Relaxed structures: TiAg

A uniaxial stress strained TiAg along [110]. Positive strain is tensile. The atoms and the rest of the lattice relaxed, so that the only stress is the imposed one.

TiAg (P4/nmm), relaxed in BEEF-vdW (VASP):
{"group": "P4/nmm", "origin": 2, "cell": {"a": 2.929, "c": 8.295}, "sites": [["Ag", "2c", 0.25, 0.25, 0.3698], ["Ti", "2c", 0.25, 0.25, 0.8871]]}

TiAg (P4/nmm), relaxed in SCAN (VASP):
{"group": "P4/nmm", "origin": 2, "cell": {"a": 2.907, "c": 8.033}, "sites": [["Ag", "2c", 0.25, 0.25, 0.3729], ["Ti", "2c", 0.25, 0.25, 0.8818]]}

TiAg (P4/nmm), +0.8% uniaxial strain along [110], relaxed in BEEF-vdW (VASP):
{"group": "Cmme", "cell": {"a": 4.119, "b": 4.175, "c": 8.286}, "sites": [["Ag", "4g", 0, 0.25, 0.6302], ["Ti", "4g", 0, 0.25, 0.1129]]}

TiAg (P4/nmm), +0.8% uniaxial strain along [110], relaxed in SCAN (VASP):
{"group": "Cmme", "cell": {"a": 4.09, "b": 4.144, "c": 8.02}, "sites": [["Ag", "4g", 0, 0.25, 0.6272], ["Ti", "4g", 0, 0.25, 0.1183]]}

TiAg (P4/nmm), +0.8% uniaxial strain along [110], relaxed in HSE06 (our DFT code):
{"group": "Cmme", "cell": {"a": 4.065, "b": 4.122, "c": 8.261}, "sites": [["Ag", "4g", 0, 0.25, 0.629], ["Ti", "4g", 0, 0.25, 0.1118]]}

TiAg (P4/nmm), +0.8% uniaxial strain along [110], relaxed in HISS (our DFT code):
{"group": "Cmme", "cell": {"a": 4.059, "b": 4.113, "c": 8.266}, "sites": [["Ag", "4g", 0, 0.25, 0.6287], ["Ti", "4g", 0, 0.25, 0.111]]}

TiAg (P4/nmm), +1.6% uniaxial strain along [110], relaxed in BEEF-vdW (VASP):
{"group": "Cmme", "cell": {"a": 4.097, "b": 4.208, "c": 8.277}, "sites": [["Ag", "4g", 0, 0.25, 0.6302], ["Ti", "4g", 0, 0.25, 0.1129]]}

TiAg (P4/nmm), +1.6% uniaxial strain along [110], relaxed in SCAN (VASP):
{"group": "Cmme", "cell": {"a": 4.071, "b": 4.177, "c": 8.006}, "sites": [["Ag", "4g", 0, 0.25, 0.6272], ["Ti", "4g", 0, 0.25, 0.1182]]}

TiAg (P4/nmm), +1.6% uniaxial strain along [110], relaxed in HSE06 (our DFT code):
{"group": "Cmme", "cell": {"a": 4.048, "b": 4.155, "c": 8.246}, "sites": [["Ag", "4g", 0, 0.25, 0.6289], ["Ti", "4g", 0, 0.25, 0.1119]]}

TiAg (P4/nmm), +1.6% uniaxial strain along [110], relaxed in HISS (our DFT code):
{"group": "Cmme", "cell": {"a": 4.042, "b": 4.146, "c": 8.25}, "sites": [["Ag", "4g", 0, 0.25, 0.6287], ["Ti", "4g", 0, 0.25, 0.1111]]}

TiAg (P4/nmm), +2.4% uniaxial strain along [110], relaxed in r2SCAN (our DFT code):
{"group": "Cmme", "cell": {"a": 4.039, "b": 4.199, "c": 8.12}, "sites": [["Ag", "4g", 0, 0.25, 0.6273], ["Ti", "4g", 0, 0.25, 0.116]]}

TiAg (P4/nmm), +2.4% uniaxial strain along [110], relaxed in PBEsol (our DFT code):
{"group": "Cmme", "cell": {"a": 4.016, "b": 4.165, "c": 7.986}, "sites": [["Ag", "4g", 0, 0.25, 0.627], ["Ti", "4g", 0, 0.25, 0.117]]}

TiAg (P4/nmm), +2.4% uniaxial strain along [110], relaxed in optB88-vdW (VASP):
{"group": "Cmme", "cell": {"a": 4.065, "b": 4.219, "c": 8.08}, "sites": [["Ag", "4g", 0, 0.25, 0.6292], ["Ti", "4g", 0, 0.25, 0.1151]]}

TiAg (P4/nmm), +2.4% uniaxial strain along [110], relaxed in BEEF-vdW (VASP):
{"group": "Cmme", "cell": {"a": 4.077, "b": 4.241, "c": 8.269}, "sites": [["Ag", "4g", 0, 0.25, 0.6303], ["Ti", "4g", 0, 0.25, 0.1129]]}

TiAg (P4/nmm), +2.4% uniaxial strain along [110], relaxed in SCAN (VASP):
{"group": "Cmme", "cell": {"a": 4.046, "b": 4.209, "c": 8.0}, "sites": [["Ag", "4g", 0, 0.25, 0.6272], ["Ti", "4g", 0, 0.25, 0.1182]]}

TiAg (P4/nmm), +2.4% uniaxial strain along [110], relaxed in HSE06 (our DFT code):
{"group": "Cmme", "cell": {"a": 4.034, "b": 4.187, "c": 8.23}, "sites": [["Ag", "4g", 0, 0.25, 0.629], ["Ti", "4g", 0, 0.25, 0.112]]}

TiAg (P4/nmm), +2.4% uniaxial strain along [110], relaxed in HISS (our DFT code):
{"group": "Cmme", "cell": {"a": 4.026, "b": 4.178, "c": 8.234}, "sites": [["Ag", "4g", 0, 0.25, 0.6287], ["Ti", "4g", 0, 0.25, 0.1111]]}

TiAg (P4/nmm), +2.4% uniaxial strain along [110], other dimensions held, relaxed in r2SCAN (our DFT code):
{"group": "Cmme", "cell": {"a": 4.101, "b": 4.199, "c": 8.15}, "sites": [["Ag", "4g", 0, 0.25, 0.6275], ["Ti", "4g", 0, 0.25, 0.1156]]}

TiAg (P4/nmm), +2.4% uniaxial strain along [110], other dimensions held, relaxed in PBEsol (our DFT code):
{"group": "Cmme", "cell": {"a": 4.068, "b": 4.165, "c": 8.033}, "sites": [["Ag", "4g", 0, 0.25, 0.6272], ["Ti", "4g", 0, 0.25, 0.1167]]}

TiAg (P4/nmm), +2.4% uniaxial strain along [110], other dimensions held, relaxed in BEEF-vdW (VASP):
{"group": "Cmme", "cell": {"a": 4.142, "b": 4.241, "c": 8.294}, "sites": [["Ag", "4g", 0, 0.25, 0.6306], ["Ti", "4g", 0, 0.25, 0.1125]]}

TiAg (P4/nmm), +2.4% uniaxial strain along [110], other dimensions held, relaxed in SCAN (VASP):
{"group": "Cmme", "cell": {"a": 4.111, "b": 4.209, "c": 8.033}, "sites": [["Ag", "4g", 0, 0.25, 0.6273], ["Ti", "4g", 0, 0.25, 0.1177]]}

TiAg (P4/nmm), +2.4% uniaxial strain along [110], other dimensions held, relaxed in HSE06 (our DFT code):
{"group": "Cmme", "cell": {"a": 4.089, "b": 4.187, "c": 8.271}, "sites": [["Ag", "4g", 0, 0.25, 0.6294], ["Ti", "4g", 0, 0.25, 0.1114]]}

TiAg (P4/nmm), +2.4% uniaxial strain along [110], other dimensions held, relaxed in HISS (our DFT code):
{"group": "Cmme", "cell": {"a": 4.08, "b": 4.178, "c": 8.28}, "sites": [["Ag", "4g", 0, 0.25, 0.6291], ["Ti", "4g", 0, 0.25, 0.1105]]}
